Relaxed structures: La4BiAsSe2

One point defect at a time was put into La4BiAsSe2: Se vacancy (site 1 of 2); Bi interstitial. The perfect cell has 32 atoms. Its lattice was held, and the atoms relaxed.

La4BiAsSe2 (P2/m), relaxed in PBEsol:
{"group": "P2/m", "cell": {"a": 7.521, "b": 4.377, "c": 7.63, "beta": 109.57}, "sites": [["As", "1f", 0, 0.5, 0.5], ["Bi", "1a", 0, 0, 0], ["La", "2m", 0.2502, 0, 0.7385], ["La", "2n", 0.2597, 0.5, 0.2659], ["Se", "1e", 0.5, 0.5, 0], ["Se", "1g", 0.5, 0, 0.5]]}

A neutral Se vacancy (site 1 of 2) in La4BiAsSe2 (P2/m), 32-atom cell, relaxed in r2SCAN:
{"group": "C2/m", "cell": {"a": 17.742, "b": 8.877, "c": 12.563, "beta": 90.75}, "sites": [["As", "2c", 0, 0, 0.5], ["As", "2d", 0, 0.5, 0.5], ["As", "4i", 0.2495, 0.5, 0.9993], ["Bi", "8j", 0.1234, 0.249, 0.2475], ["La", "4i", 0.0063, 0.5, 0.7471], ["La", "4i", 0.0076, 0, 0.74], ["La", "4i", 0.2447, 0, 0.7543], ["La", "4i", 0.2455, 0.5, 0.7529], ["La", "8j", 0.1223, 0.2511, 0.5037], ["La", "8j", 0.1307, 0.2546, 0.9926], ["Se", "2b", 0, 0.5, 0], ["Se", "4i", 0.2497, 0, 0.5005], ["Se", "8j", 0.1258, 0.2512, 0.7481]]}

A neutral Se vacancy (site 1 of 2) in La4BiAsSe2 (P2/m), 32-atom cell, relaxed in PBEsol:
{"group": "C2/m", "cell": {"a": 17.474, "b": 8.754, "c": 12.379, "beta": 90.87}, "sites": [["As", "2c", 0, 0, 0.5], ["As", "2d", 0, 0.5, 0.5], ["As", "4i", 0.2499, 0, 0.0004], ["Bi", "8j", 0.1231, 0.2488, 0.2472], ["La", "4i", 0.0074, 0.5, 0.7477], ["La", "4i", 0.0083, 0, 0.7394], ["La", "4i", 0.2442, 0, 0.7525], ["La", "4i", 0.2447, 0.5, 0.7514], ["La", "8j", 0.1232, 0.2513, 0.5044], ["La", "8j", 0.1306, 0.2563, 0.9918], ["Se", "2b", 0, 0.5, 0], ["Se", "4i", 0.2496, 0, 0.5003], ["Se", "8j", 0.1258, 0.2507, 0.7482]]}

A neutral Bi interstitial in La4BiAsSe2 (P2/m), 32-atom cell, relaxed in r2SCAN:
33
Lattice="0 -8.8772 0 5.0501 -4.4386 7.2933 -10.2339 0 7.2873" pbc="T T T"
As -1.217 -6.658 1.11
La -2.634 -4.303 1.912
La -2.634 -0.136 1.912
La 1.323 -2.219 2.046
Se -5.134 -8.891 3.694
Se -5.134 -4.425 3.694
As -1.291 -2.219 3.733
Se 2.562 -8.9 3.752
Se 2.562 -4.416 3.752
Bi -1.331 -6.658 3.959
La -3.901 -2.219 5.434
La 0.019 -8.999 5.532
La -4.044 -6.658 5.505
La 0.019 -4.317 5.532
Bi -2.625 -8.876 7.349
Se 1.183 -6.658 7.3
Bi -2.625 -4.44 7.349
Bi -10.098 -4.255 7.304
Bi -10.098 -0.183 7.304
Se 0.94 -11.097 7.374
Se -6.397 -6.658 7.379
Se -6.377 -2.219 7.373
La -8.783 -6.658 9.243
La -1.381 -11.097 9.302
La -5.145 -8.896 9.287
La -1.364 -6.658 9.289
La -5.145 -4.42 9.287
As -3.889 -11.097 11.027
As -3.892 -6.658 10.981
La -2.584 -8.871 12.72
La -6.461 -6.658 12.71
La -2.584 -4.445 12.72
La -6.41 -11.096 12.771

A neutral Bi interstitial in La4BiAsSe2 (P2/m), 32-atom cell, relaxed in PBEsol:
33
Lattice="0 -8.7541 0 4.9665 -4.3771 7.188 -10.0764 0 7.1905" pbc="T T T"
As -1.1 -6.566 1.064
La 1.323 -2.189 2.072
Se -5.073 -8.761 3.648
Se -5.073 -4.37 3.648
Se 2.534 -8.776 3.701
Se 2.534 -4.355 3.701
As -1.292 -2.189 3.671
Bi -1.302 -6.566 3.861
La 3.66 -6.566 5.328
La -3.864 -2.189 5.344
La 0.046 -8.887 5.449
La -4.005 -6.566 5.407
La -7.508 -4.368 5.369
La 0.046 -4.244 5.449
La -7.508 -0.009 5.369
Bi -2.576 -8.749 7.227
Se 1.134 -6.566 7.179
Bi -2.576 -4.382 7.227
Bi -9.983 -4.195 7.247
Bi -9.983 -0.183 7.247
Se 0.967 -10.943 7.297
Se -6.282 -6.566 7.269
Se -6.298 -2.189 7.278
La 2.312 -8.607 9.072
La 2.312 -4.525 9.072
La -1.355 -10.943 9.176
La -5.074 -8.773 9.151
La -8.548 -6.566 9.155
La -1.338 -6.566 9.168
La -5.074 -4.359 9.151
As -3.835 -10.943 10.882
As -3.848 -6.566 10.85
La -6.345 -10.943 12.545
